Relaxed structures: LaOBiTe2

In LaOBiTe2, one Te atom in 12 (5-fold site) was replaced by As, Se or I. All runs used one cell of 30 atoms, in which the atoms and the lattice relaxed.

LaOBiTe2 (Cmme), relaxed in PBEsol:
{"group": "Cmme", "cell": {"a": 5.999, "b": 6.009, "c": 15.785}, "sites": [["Bi", "4g", 0, 0.25, 0.1373], ["La", "4g", 0, 0.25, 0.572], ["O", "4b", 0.25, 0, 0.5], ["Te", "4g", 0, 0.25, 0.3182], ["Te", "4g", 0, 0.25, 0.9104]]}

As substituting for Te (5-fold site) in LaOBiTe2 (Cmme), 1 in 12, spin-polarized, relaxed in PBEsol:
30
Lattice="5.9909 0 0 2.9955 0 -8.9665 0 15.7245 0" pbc="T T T"
O 5.996 7.882 -8.965
O 8.981 7.882 -8.965
Te 7.489 1.422 -7.457
Bi 4.493 2.157 -7.507
Te 4.493 5.021 -7.473
La 7.489 6.75 -7.469
La 4.493 9.028 -7.49
Te 7.489 10.775 -7.492
Te 4.493 14.329 -7.519
Bi 7.489 13.669 -7.44
O 2.995 7.898 -5.978
O 5.991 7.898 -5.978
Te 4.493 1.422 -4.498
Te 1.498 5.021 -4.482
La 4.493 6.75 -4.486
La 1.498 9.028 -4.466
Te 4.493 10.775 -4.463
Bi 4.493 13.669 -4.515
Bi 1.498 2.157 -4.448
Te 1.498 14.329 -4.436
O 3.001 7.882 -2.99
O 5.986 7.882 -2.99
Te 1.498 1.326 -1.494
Bi 4.493 2.104 -1.494
Te 4.493 4.982 -1.494
La 1.498 6.751 -1.494
La 4.493 9.034 -1.494
As 1.498 10.602 -1.494
Bi 1.498 13.234 -1.494
Te 4.493 14.212 -1.494

As substituting for Te (5-fold site) in LaOBiTe2 (Cmme), 1 in 12, spin-polarized, relaxed in r2SCAN+D3(BJ)-ATM (doubtful):
30
Lattice="6.0496 0 0 3.0248 0 -9.0472 0 15.8638 0" pbc="T T T"
Bi 4.537 2.194 -7.559
La 4.537 9.113 -7.555
Te 7.562 10.87 -7.598
Te 4.537 14.376 -7.561
Te 7.562 1.497 -7.535
Te 4.537 5.046 -7.54
La 7.562 6.807 -7.525
Bi 7.562 13.745 -7.514
O 3.025 7.965 -6.031
O 6.05 7.965 -6.031
Te 4.537 1.497 -4.528
Bi 1.512 2.194 -4.504
Te 1.512 5.046 -4.523
La 4.537 6.807 -4.538
La 1.512 9.113 -4.508
Te 4.537 10.87 -4.465
Bi 4.537 13.745 -4.549
Te 1.512 14.376 -4.502
O 3.026 7.948 -3.014
O 6.048 7.948 -3.014
Te 1.512 1.454 -1.508
Bi 4.537 2.171 -1.508
Te 4.537 5.029 -1.508
La 1.512 6.794 -1.508
La 4.537 9.055 -1.508
As 1.512 10.766 -1.508
Bi 1.512 13.412 -1.508
Te 4.537 14.262 -1.508
O 3.026 7.948 -0.002
O 6.048 7.948 -0.002

Se substituting for Te (5-fold site) in LaOBiTe2 (Cmme), 1 in 12, relaxed in PBEsol:
30
Lattice="5.9966 0 0 2.9983 0 -8.9747 0 15.6757 0" pbc="T T T"
Te 7.496 1.418 -7.463
Bi 4.497 2.164 -7.509
Te 4.497 5.014 -7.483
La 7.496 6.744 -7.477
La 4.497 9.02 -7.496
Te 7.496 10.725 -7.48
Te 4.497 14.262 -7.54
Bi 7.496 13.583 -7.435
O 2.998 7.881 -5.983
O 5.997 7.881 -5.983
Te 4.497 1.418 -4.503
Bi 1.499 2.164 -4.458
Te 1.499 5.014 -4.484
La 4.497 6.744 -4.489
La 1.499 9.02 -4.47
Te 4.497 10.725 -4.487
Bi 4.497 13.583 -4.531
Te 1.499 14.262 -4.426
O 3.004 7.874 -2.988
O 5.991 7.874 -2.988
Te 1.499 1.291 -1.496
Bi 4.497 2.106 -1.496
Te 4.497 4.967 -1.496
La 1.499 6.739 -1.496
La 4.497 9.03 -1.496
Se 1.499 10.55 -1.496
Bi 1.499 13.207 -1.496
Te 4.497 14.126 -1.496
O 3.004 7.874 -0.003
O 5.991 7.874 -0.003

Se substituting for Te (5-fold site) in LaOBiTe2 (Cmme), 1 in 12, relaxed in r2SCAN+D3(BJ)-ATM:
30
Lattice="6.0481 0 0 3.0241 0 -9.0472 0 15.8084 0" pbc="T T T"
Bi 4.536 2.193 -7.562
La 4.536 9.094 -7.556
Te 4.536 14.304 -7.591
Te 7.56 1.488 -7.53
Te 4.536 5.036 -7.543
La 7.56 6.801 -7.537
Te 7.56 10.829 -7.545
Bi 7.56 13.679 -7.502
O 3.024 7.946 -6.031
O 6.048 7.946 -6.031
Bi 4.536 13.679 -4.561
Te 4.536 1.488 -4.533
Bi 1.512 2.193 -4.501
Te 1.512 5.036 -4.52
La 4.536 6.801 -4.526
La 1.512 9.094 -4.507
Te 4.536 10.829 -4.518
Te 1.512 14.304 -4.472
O 3.029 7.942 -3.013
O 6.044 7.942 -3.013
Te 1.512 1.403 -1.508
Bi 4.536 2.155 -1.508
Te 4.536 5.006 -1.508
La 1.512 6.799 -1.508
La 4.536 9.104 -1.508
Se 1.512 10.66 -1.508
Bi 1.512 13.306 -1.508
Te 4.536 14.183 -1.508
O 3.029 7.942 -0.003
O 6.044 7.942 -0.003
